Orthorhombic LuFePt from first principles

LuFePt was modelled from GdFePt (Imma; itself made from GdRh2 by substitution) by replacing Gd by Lu.

PBE: plane-wave DFT (VASP), gave the structure
PET-OMat-S: machine-learned potential, relaxed for itself
r2SCAN: meta-GGA DFT (VASP), at the PBE geometry

Computing times, on virtual CPUs of a shared server
Method | k-points | One run
PBE (VASP) | 10×10×10 | 2 min on 16 CPUs
r2SCAN (VASP) | 10×10×10 | 4.6 min on 16 CPUs
PET-OMat-S | n/a | under 1 s on 1 CPU
One run is the wall time to compute the 6-atom cell from scratch, at fixed geometry with those k-points, plus any analysis of its bands, orbitals and charges, which differs between methods.

The density of states is a broadened average over interpolated bands, and can be 20% or more from the value at the Fermi level itself. Bulk LuFePt was computed with parallel spins. At its relaxed geometry under PBE, one antiparallel start ends about 240 meV per magnetic atom higher, and no other order was tried.

The crystal is orthorhombic (Imma). Its primitive cell in JSON:
{"lattice_angstrom": [[-2.4974, 2.7447, 3.7313], [2.4974, -2.7447, 3.7313], [2.4974, 2.7447, -3.7313]], "species": ["Fe", "Fe", "Lu", "Lu", "Pt", "Pt"], "fractional": [[0.0, 0.5, 0.0], [0.0, 0.0, 0.5], [0.6311, 0.8811, 0.75], [0.3689, 0.1189, 0.25], [0.0, 0.5, 0.5], [0.5, 0.5, 0.0]]}

Property | PBE | PET-OMat-S | r2SCAN
Formation energy (eV/atom) | −0.740 | −0.737 | n/a
Spin moment per atom (μB) | 0.78 | n/a | 0.85
Volume per atom (Å³) | 17.05 | 16.77 | n/a
Bulk modulus (GPa) | n/a | 118 | n/a
Density of states at E_F (states/eV per atom) | 0.70 | n/a | 0.55

It has no band gap in PBE.

At 0 K, PET-OMat-S finds no imaginary vibration in a supercell of 48 atoms.